Trigonal Nb8Te3 from first principles

Nb8Te3 was modelled from Sb8Te3 (R-3m) by replacing Sb by Nb.

We optimised the atoms and lattice with plane-wave r2SCAN+rVV10 in VASP, keeping the symmetry. For comparison we relaxed it with rev-vdW-DF2 (Quantum ESPRESSO) and optPBE-vdW (VASP).

Computing times, on virtual CPUs of a shared Intel Xeon server
Method | k-points | One run
r2SCAN+rVV10 (VASP) | 8×8×8 | not given
rev-vdW-DF2 (Quantum ESPRESSO) | 8×8×8 | 3.1 min on 16 CPUs
optPBE-vdW (VASP) | 8×8×8 | not given
One run is the wall time to compute the 11-atom cell from scratch, at fixed geometry with those k-points, plus any analysis of its bands, orbitals and charges, which differs between methods.

The cell's proportions changed by 45% as it relaxed. optPBE-vdW is a nonlocal van der Waals functional whose exchange was fitted to molecular dimers. The density of states is a broadened average over interpolated bands, and can be 20% or more from the value at the Fermi level itself.

Property | r2SCAN+rVV10 | rev-vdW-DF2 | optPBE-vdW
Formation energy (eV/atom) | 0.170 | 0.198 | 0.208
Volume per atom (Å³) | 19.74 | 19.82 | 20.28
Density of states within 0.4 eV of E_F (states/eV per atom) | 0.92 | 1.04 | 1.05

It has no band gap in r2SCAN+rVV10, and the states at the Fermi level are mainly Nb d.

In r2SCAN+rVV10 it is unstable against its elements.

The crystal is trigonal (R-3m). Its primitive cell in POSCAR format:
Nb8Te3
1.0
-1.6459 2.8508 0
1.6459 2.8508 0
-1.6459 -0.9503 -23.1434
Nb Te
8 3
Direct
0.093 0.8139 0.7208
0.907 0.1861 0.2792
0.1817 0.6366 0.4549
0.8183 0.3634 0.5451
0.3643 0.2715 0.9072
0.6357 0.7285 0.0928
0.4555 0.089 0.6335
0.5445 0.911 0.3665
0 0 0
0.2715 0.4569 0.1854
0.7285 0.5431 0.8146